Relaxed structures: Si4CGe3

In Si4CGe3, one Ge atom in 12 (site 2 of 2) was replaced by P, As or Sb. All runs used one cell of 32 atoms, in which the atoms and the lattice relaxed.

P substituting for Ge (site 2 of 2) in Si4CGe3 (Amm2), 1 in 12, relaxed in PBEsol (GPAW):
{"group": "Imm2", "cell": {"a": 7.466, "b": 14.828, "c": 10.426}, "sites": [["C", "2a", 0, 0, 0.6266], ["C", "2b", 0, 0.5, 0.6246], ["C", "4d", 0, 0.2496, 0.6268], ["Ge", "2b", 0, 0.5, 0.1277], ["Ge", "4d", 0, 0.2524, 0.1299], ["Ge", "8e", 0.2431, 0.1251, 0.3705], ["Ge", "8e", 0.2495, 0.3766, 0.3769], ["P", "2a", 0, 0, 0.1317], ["Si", "4c", 0.2181, 0, 0.7352], ["Si", "4c", 0.2195, 0.5, 0.7324], ["Si", "4d", 0, 0.122, 0.0064], ["Si", "4d", 0, 0.1246, 0.5264], ["Si", "4d", 0, 0.3744, 0.5264], ["Si", "4d", 0, 0.3761, 0.9931], ["Si", "8e", 0.2164, 0.2481, 0.7367]]}

As substituting for Ge (site 2 of 2) in Si4CGe3 (Amm2), 1 in 12, relaxed in PBEsol (GPAW):
{"group": "Imm2", "cell": {"a": 7.48, "b": 14.911, "c": 10.46}, "sites": [["As", "2a", 0, 0, 0.1296], ["C", "2a", 0, 0, 0.6266], ["C", "2b", 0, 0.5, 0.6261], ["C", "4d", 0, 0.2493, 0.6268], ["Ge", "2b", 0, 0.5, 0.128], ["Ge", "4d", 0, 0.2518, 0.13], ["Ge", "8e", 0.2448, 0.1259, 0.3722], ["Ge", "8e", 0.2467, 0.3761, 0.3746], ["Si", "4c", 0.2137, 0.5, 0.7376], ["Si", "4c", 0.218, 0, 0.735], ["Si", "4d", 0, 0.1246, 0.527], ["Si", "4d", 0, 0.1263, 0.9998], ["Si", "4d", 0, 0.3741, 0.5273], ["Si", "4d", 0, 0.3757, 0.9959], ["Si", "8e", 0.2169, 0.2487, 0.7359]]}

Sb substituting for Ge (site 2 of 2) in Si4CGe3 (Amm2), 1 in 12, relaxed in PBEsol (GPAW):
{"group": "Imm2", "cell": {"a": 7.518, "b": 15.011, "c": 10.522}, "sites": [["C", "2a", 0, 0, 0.6267], ["C", "2b", 0, 0.5, 0.6274], ["C", "4d", 0, 0.2494, 0.6266], ["Ge", "2b", 0, 0.5, 0.1295], ["Ge", "4d", 0, 0.2507, 0.1311], ["Ge", "8e", 0.2428, 0.375, 0.3709], ["Ge", "8e", 0.2486, 0.1267, 0.3754], ["Sb", "2a", 0, 0, 0.1267], ["Si", "4c", 0.204, 0.5, 0.7442], ["Si", "4c", 0.2175, 0, 0.7349], ["Si", "4d", 0, 0.1245, 0.5273], ["Si", "4d", 0, 0.1338, 0.9891], ["Si", "4d", 0, 0.3737, 0.5278], ["Si", "4d", 0, 0.375, 0.0013], ["Si", "8e", 0.2173, 0.2503, 0.7348]]}
